Relaxed structures: K2Ga2As3

A uniaxial stress strained K2Ga2As3 along [100]. Positive strain is tensile. The atoms and the rest of the lattice relaxed, so that the only stress is the imposed one.

K2Ga2As3 (P21/c), relaxed in HSE06:
{"group": "P2_1/c", "cell": {"a": 13.848, "b": 6.784, "c": 15.783, "beta": 90.31}, "sites": [["As", "4e", 0.0328, 0.5393, 0.6795], ["As", "4e", 0.1659, 0.0534, 0.6045], ["As", "4e", 0.2434, 0.2017, 0.8195], ["As", "4e", 0.2547, 0.6616, 0.323], ["As", "4e", 0.3286, 0.5635, 0.6211], ["As", "4e", 0.4734, 0.05, 0.6685], ["Ga", "4e", 0.0909, 0.2106, 0.7317], ["Ga", "4e", 0.184, 0.74, 0.6818], ["Ga", "4e", 0.3145, 0.2257, 0.6758], ["Ga", "4e", 0.4083, 0.7472, 0.7412], ["K", "4e", 0.0792, 0.5352, 0.8929], ["K", "4e", 0.1442, 0.0322, 0.9955], ["K", "4e", 0.3467, 0.554, 0.9819], ["K", "4e", 0.4419, 0.0694, 0.9001]]}

K2Ga2As3 (P21/c), relaxed in PBEsol:
{"group": "P2_1/c", "cell": {"a": 13.743, "b": 6.712, "c": 15.593, "beta": 90.41}, "sites": [["As", "4e", 0.0299, 0.5393, 0.6772], ["As", "4e", 0.1656, 0.0541, 0.602], ["As", "4e", 0.2447, 0.2059, 0.8198], ["As", "4e", 0.2534, 0.6629, 0.3236], ["As", "4e", 0.3283, 0.5643, 0.6181], ["As", "4e", 0.4746, 0.0469, 0.667], ["Ga", "4e", 0.0917, 0.2123, 0.7309], ["Ga", "4e", 0.1827, 0.7392, 0.6805], ["Ga", "4e", 0.315, 0.2248, 0.6742], ["Ga", "4e", 0.4074, 0.7451, 0.741], ["K", "4e", 0.0778, 0.5339, 0.8917], ["K", "4e", 0.1436, 0.0304, 0.9948], ["K", "4e", 0.3467, 0.5503, 0.9811], ["K", "4e", 0.4428, 0.0637, 0.8988]]}

K2Ga2As3 (P21/c), relaxed in r2SCAN:
{"group": "P2_1/c", "cell": {"a": 13.831, "b": 6.755, "c": 15.686, "beta": 90.41}, "sites": [["As", "4e", 0.0319, 0.5404, 0.6788], ["As", "4e", 0.1654, 0.0539, 0.6034], ["As", "4e", 0.2438, 0.2035, 0.8194], ["As", "4e", 0.2547, 0.6628, 0.323], ["As", "4e", 0.3283, 0.564, 0.6196], ["As", "4e", 0.4735, 0.0504, 0.6679], ["Ga", "4e", 0.091, 0.2118, 0.7313], ["Ga", "4e", 0.1837, 0.74, 0.6809], ["Ga", "4e", 0.3145, 0.2265, 0.675], ["Ga", "4e", 0.4083, 0.7468, 0.7407], ["K", "4e", 0.0787, 0.5341, 0.8927], ["K", "4e", 0.1436, 0.0297, 0.9947], ["K", "4e", 0.3465, 0.5497, 0.9812], ["K", "4e", 0.4422, 0.0657, 0.9005]]}

K2Ga2As3 (P21/c), +0.75% uniaxial strain along [100], relaxed in HSE06:
{"group": "P2_1/c", "cell": {"a": 13.952, "b": 6.776, "c": 15.757, "beta": 90.33}, "sites": [["As", "4e", 0.0335, 0.539, 0.6798], ["As", "4e", 0.1662, 0.0526, 0.6048], ["As", "4e", 0.2429, 0.2006, 0.82], ["As", "4e", 0.2553, 0.6631, 0.3235], ["As", "4e", 0.3284, 0.563, 0.6213], ["As", "4e", 0.4726, 0.0505, 0.6688], ["Ga", "4e", 0.091, 0.2093, 0.732], ["Ga", "4e", 0.1844, 0.7389, 0.6822], ["Ga", "4e", 0.3141, 0.2251, 0.6763], ["Ga", "4e", 0.4082, 0.7466, 0.7414], ["K", "4e", 0.079, 0.5363, 0.893], ["K", "4e", 0.1445, 0.0319, 0.9959], ["K", "4e", 0.3467, 0.5534, 0.982], ["K", "4e", 0.4423, 0.0707, 0.8993]]}

K2Ga2As3 (P21/c), +0.75% uniaxial strain along [100], relaxed in PBEsol:
{"group": "P2_1/c", "cell": {"a": 13.846, "b": 6.703, "c": 15.563, "beta": 90.43}, "sites": [["As", "4e", 0.0306, 0.5389, 0.6774], ["As", "4e", 0.1659, 0.0533, 0.6022], ["As", "4e", 0.2442, 0.2048, 0.8203], ["As", "4e", 0.254, 0.6644, 0.324], ["As", "4e", 0.3281, 0.5639, 0.6183], ["As", "4e", 0.4737, 0.0475, 0.6672], ["Ga", "4e", 0.0917, 0.2109, 0.7313], ["Ga", "4e", 0.1832, 0.7381, 0.6809], ["Ga", "4e", 0.3146, 0.2242, 0.6745], ["Ga", "4e", 0.4074, 0.7445, 0.7412], ["K", "4e", 0.0776, 0.535, 0.8918], ["K", "4e", 0.1438, 0.03, 0.995], ["K", "4e", 0.3468, 0.5496, 0.9812], ["K", "4e", 0.4431, 0.0651, 0.8981]]}

K2Ga2As3 (P21/c), +0.75% uniaxial strain along [100], relaxed in r2SCAN:
{"group": "P2_1/c", "cell": {"a": 13.937, "b": 6.746, "c": 15.659, "beta": 90.42}, "sites": [["As", "4e", 0.0326, 0.54, 0.679], ["As", "4e", 0.1657, 0.053, 0.6037], ["As", "4e", 0.2433, 0.2024, 0.8199], ["As", "4e", 0.2552, 0.6642, 0.3235], ["As", "4e", 0.3281, 0.5635, 0.6198], ["As", "4e", 0.4727, 0.0507, 0.6681], ["Ga", "4e", 0.0911, 0.2104, 0.7316], ["Ga", "4e", 0.1841, 0.7389, 0.6813], ["Ga", "4e", 0.3141, 0.2258, 0.6754], ["Ga", "4e", 0.4081, 0.7462, 0.7408], ["K", "4e", 0.0784, 0.5351, 0.8928], ["K", "4e", 0.1438, 0.0295, 0.995], ["K", "4e", 0.3465, 0.5489, 0.9813], ["K", "4e", 0.4426, 0.0669, 0.8998]]}

K2Ga2As3 (P21/c), +1.5% uniaxial strain along [100], relaxed in HSE06:
{"group": "P2_1/c", "cell": {"a": 14.056, "b": 6.767, "c": 15.732, "beta": 90.35}, "sites": [["As", "4e", 0.0341, 0.5388, 0.6802], ["As", "4e", 0.1665, 0.0519, 0.6051], ["As", "4e", 0.2425, 0.1996, 0.8205], ["As", "4e", 0.2559, 0.6643, 0.324], ["As", "4e", 0.3282, 0.5628, 0.6216], ["As", "4e", 0.4718, 0.0511, 0.669], ["Ga", "4e", 0.0911, 0.2082, 0.7323], ["Ga", "4e", 0.1848, 0.7381, 0.6826], ["Ga", "4e", 0.3136, 0.2247, 0.6767], ["Ga", "4e", 0.4081, 0.7463, 0.7416], ["K", "4e", 0.0788, 0.5376, 0.8932], ["K", "4e", 0.1448, 0.0318, 0.9962], ["K", "4e", 0.3467, 0.5527, 0.9822], ["K", "4e", 0.4426, 0.0721, 0.8986]]}

K2Ga2As3 (P21/c), +1.5% uniaxial strain along [100], relaxed in PBEsol:
{"group": "P2_1/c", "cell": {"a": 13.949, "b": 6.694, "c": 15.534, "beta": 90.44}, "sites": [["As", "4e", 0.0313, 0.5389, 0.6777], ["As", "4e", 0.1662, 0.0528, 0.6024], ["As", "4e", 0.2437, 0.2039, 0.8207], ["As", "4e", 0.2547, 0.6656, 0.3245], ["As", "4e", 0.328, 0.5637, 0.6185], ["As", "4e", 0.4729, 0.0483, 0.6674], ["Ga", "4e", 0.0918, 0.2098, 0.7316], ["Ga", "4e", 0.1836, 0.7373, 0.6813], ["Ga", "4e", 0.3141, 0.2238, 0.6749], ["Ga", "4e", 0.4073, 0.7442, 0.7414], ["K", "4e", 0.0774, 0.5362, 0.892], ["K", "4e", 0.144, 0.0297, 0.9953], ["K", "4e", 0.3468, 0.5491, 0.9813], ["K", "4e", 0.4434, 0.0667, 0.8975]]}

K2Ga2As3 (P21/c), +1.5% uniaxial strain along [100], relaxed in r2SCAN:
{"group": "P2_1/c", "cell": {"a": 14.04, "b": 6.738, "c": 15.633, "beta": 90.43}, "sites": [["As", "4e", 0.0332, 0.5399, 0.6792], ["As", "4e", 0.166, 0.0524, 0.6039], ["As", "4e", 0.2429, 0.2016, 0.8204], ["As", "4e", 0.2558, 0.6654, 0.3239], ["As", "4e", 0.3279, 0.5633, 0.62], ["As", "4e", 0.472, 0.0514, 0.6684], ["Ga", "4e", 0.0911, 0.2094, 0.7318], ["Ga", "4e", 0.1845, 0.7381, 0.6817], ["Ga", "4e", 0.3137, 0.2255, 0.6759], ["Ga", "4e", 0.408, 0.7459, 0.741], ["K", "4e", 0.0781, 0.5363, 0.893], ["K", "4e", 0.144, 0.0291, 0.9953], ["K", "4e", 0.3465, 0.5484, 0.9814], ["K", "4e", 0.4429, 0.0684, 0.8991]]}

K2Ga2As3 (P21/c), +2.25% uniaxial strain along [100], relaxed in HSE06:
{"group": "P2_1/c", "cell": {"a": 14.16, "b": 6.76, "c": 15.708, "beta": 90.37}, "sites": [["As", "4e", 0.0348, 0.5387, 0.6805], ["As", "4e", 0.1668, 0.0513, 0.6055], ["As", "4e", 0.242, 0.1987, 0.821], ["As", "4e", 0.2565, 0.6655, 0.3245], ["As", "4e", 0.328, 0.5624, 0.6219], ["As", "4e", 0.471, 0.0517, 0.6693], ["Ga", "4e", 0.0911, 0.2071, 0.7326], ["Ga", "4e", 0.1853, 0.7372, 0.6831], ["Ga", "4e", 0.3132, 0.2242, 0.6772], ["Ga", "4e", 0.408, 0.7459, 0.7418], ["K", "4e", 0.0787, 0.5388, 0.8934], ["K", "4e", 0.1451, 0.0316, 0.9967], ["K", "4e", 0.3466, 0.5523, 0.9825], ["K", "4e", 0.4429, 0.0736, 0.898]]}

K2Ga2As3 (P21/c), +2.25% uniaxial strain along [100], relaxed in PBEsol:
{"group": "P2_1/c", "cell": {"a": 14.052, "b": 6.686, "c": 15.507, "beta": 90.46}, "sites": [["As", "4e", 0.032, 0.5388, 0.678], ["As", "4e", 0.1665, 0.0523, 0.6027], ["As", "4e", 0.2433, 0.2031, 0.8212], ["As", "4e", 0.2553, 0.6667, 0.3249], ["As", "4e", 0.3278, 0.5635, 0.6187], ["As", "4e", 0.4722, 0.0491, 0.6676], ["Ga", "4e", 0.0918, 0.2087, 0.7319], ["Ga", "4e", 0.1841, 0.7365, 0.6817], ["Ga", "4e", 0.3137, 0.2235, 0.6753], ["Ga", "4e", 0.4072, 0.744, 0.7415], ["K", "4e", 0.0772, 0.5375, 0.8921], ["K", "4e", 0.1442, 0.0294, 0.9955], ["K", "4e", 0.3468, 0.5485, 0.9815], ["K", "4e", 0.4436, 0.0682, 0.897]]}

K2Ga2As3 (P21/c), +2.25% uniaxial strain along [100], relaxed in r2SCAN:
{"group": "P2_1/c", "cell": {"a": 14.144, "b": 6.73, "c": 15.608, "beta": 90.44}, "sites": [["As", "4e", 0.0338, 0.5398, 0.6795], ["As", "4e", 0.1663, 0.0518, 0.6041], ["As", "4e", 0.2425, 0.2008, 0.8208], ["As", "4e", 0.2563, 0.6665, 0.3244], ["As", "4e", 0.3277, 0.5631, 0.6202], ["As", "4e", 0.4712, 0.052, 0.6686], ["Ga", "4e", 0.0912, 0.2084, 0.7321], ["Ga", "4e", 0.1849, 0.7373, 0.6821], ["Ga", "4e", 0.3133, 0.2251, 0.6763], ["Ga", "4e", 0.4079, 0.7456, 0.7412], ["K", "4e", 0.0779, 0.5375, 0.8931], ["K", "4e", 0.1443, 0.0288, 0.9956], ["K", "4e", 0.3465, 0.5478, 0.9816], ["K", "4e", 0.4431, 0.0698, 0.8985]]}

K2Ga2As3 (P21/c), +2.25% uniaxial strain along [100], other dimensions held, relaxed in HSE06:
{"group": "P2_1/c", "cell": {"a": 14.16, "b": 6.784, "c": 15.784, "beta": 90.32}, "sites": [["As", "4e", 0.0352, 0.5384, 0.681], ["As", "4e", 0.167, 0.0509, 0.6063], ["As", "4e", 0.2417, 0.1978, 0.8209], ["As", "4e", 0.2564, 0.6651, 0.3245], ["As", "4e", 0.328, 0.5621, 0.623], ["As", "4e", 0.4709, 0.0516, 0.6697], ["Ga", "4e", 0.091, 0.2069, 0.7328], ["Ga", "4e", 0.1853, 0.7374, 0.6836], ["Ga", "4e", 0.3132, 0.2242, 0.6777], ["Ga", "4e", 0.408, 0.7463, 0.742], ["K", "4e", 0.0789, 0.5385, 0.8931], ["K", "4e", 0.1458, 0.0325, 0.9974], ["K", "4e", 0.3466, 0.554, 0.9831], ["K", "4e", 0.443, 0.0743, 0.8973]]}

K2Ga2As3 (P21/c), +2.25% uniaxial strain along [100], other dimensions held, relaxed in PBEsol:
{"group": "P2_1/c", "cell": {"a": 14.052, "b": 6.712, "c": 15.593, "beta": 90.42}, "sites": [["As", "4e", 0.0324, 0.5386, 0.6785], ["As", "4e", 0.1666, 0.0519, 0.6035], ["As", "4e", 0.243, 0.2021, 0.8211], ["As", "4e", 0.2552, 0.6664, 0.3248], ["As", "4e", 0.3278, 0.5632, 0.6199], ["As", "4e", 0.4721, 0.0491, 0.668], ["Ga", "4e", 0.0917, 0.2086, 0.732], ["Ga", "4e", 0.1841, 0.7368, 0.6822], ["Ga", "4e", 0.3137, 0.2235, 0.6759], ["Ga", "4e", 0.4072, 0.7444, 0.7417], ["K", "4e", 0.0774, 0.537, 0.8918], ["K", "4e", 0.1449, 0.0303, 0.9962], ["K", "4e", 0.3467, 0.5501, 0.9821], ["K", "4e", 0.4437, 0.0689, 0.8962]]}

K2Ga2As3 (P21/c), +2.25% uniaxial strain along [100], other dimensions held, relaxed in r2SCAN:
{"group": "P2_1/c", "cell": {"a": 14.144, "b": 6.756, "c": 15.688, "beta": 90.42}, "sites": [["As", "4e", 0.0341, 0.5395, 0.68], ["As", "4e", 0.1664, 0.0515, 0.6049], ["As", "4e", 0.2422, 0.1999, 0.8208], ["As", "4e", 0.2562, 0.666, 0.3244], ["As", "4e", 0.3277, 0.5628, 0.6214], ["As", "4e", 0.4711, 0.052, 0.669], ["Ga", "4e", 0.0911, 0.2082, 0.7322], ["Ga", "4e", 0.1849, 0.7376, 0.6826], ["Ga", "4e", 0.3133, 0.2251, 0.6768], ["Ga", "4e", 0.4079, 0.7459, 0.7414], ["K", "4e", 0.0781, 0.537, 0.8928], ["K", "4e", 0.1449, 0.0298, 0.9963], ["K", "4e", 0.3464, 0.5493, 0.9822], ["K", "4e", 0.4432, 0.0704, 0.8978]]}
